Relaxed structures: AcN

In AcN, every Ac atom was replaced by Y, In or La. Each began in the structure of AcN, and the atoms and the lattice relaxed within its symmetry.

AcN (P63mc), relaxed in rSCAN (VASP):
{"group": "P6_3mc", "cell": {"a": 4.283, "c": 6.269}, "sites": [["Ac", "2b", "1/3", "2/3", 0.9841], ["N", "2b", "1/3", "2/3", 0.3908]]}

YN (P63/mmc), relaxed in rSCAN (VASP):
{"group": "P6_3/mmc", "cell": {"a": 4.014, "c": 4.898}, "sites": [["N", "2c", "1/3", "2/3", 0.25], ["Y", "2d", "1/3", "2/3", 0.75]]}

LaN (P63mc), relaxed in r2SCAN (our DFT code):
{"group": "P6_3mc", "cell": {"a": 4.157, "c": 5.859}, "sites": [["La", "2b", "1/3", "2/3", 0.9772], ["N", "2b", "1/3", "2/3", 0.3978]]}

LaN (P63mc), relaxed in rSCAN (VASP):
{"group": "P6_3mc", "cell": {"a": 4.149, "c": 5.849}, "sites": [["La", "2b", "1/3", "2/3", 0.9772], ["N", "2b", "1/3", "2/3", 0.3978]]}

LaN (P63mc), held on the lattice of AcN, relaxed in r2SCAN (our DFT code):
{"group": "P6_3mc", "cell": {"a": 4.287, "c": 6.271}, "sites": [["La", "2b", "1/3", "2/3", 0.9877], ["N", "2b", "1/3", "2/3", 0.3873]]}

LaN (P63mc), held on the lattice of AcN, relaxed in PBEsol (our DFT code):
{"group": "P6_3mc", "cell": {"a": 4.241, "c": 6.223}, "sites": [["La", "2b", "1/3", "2/3", 0.9875], ["N", "2b", "1/3", "2/3", 0.3875]]}

LaN (P63mc), held on the lattice of AcN, relaxed in rSCAN (VASP):
{"group": "P6_3mc", "cell": {"a": 4.283, "c": 6.269}, "sites": [["La", "2b", "1/3", "2/3", 0.9878], ["N", "2b", "1/3", "2/3", 0.3872]]}
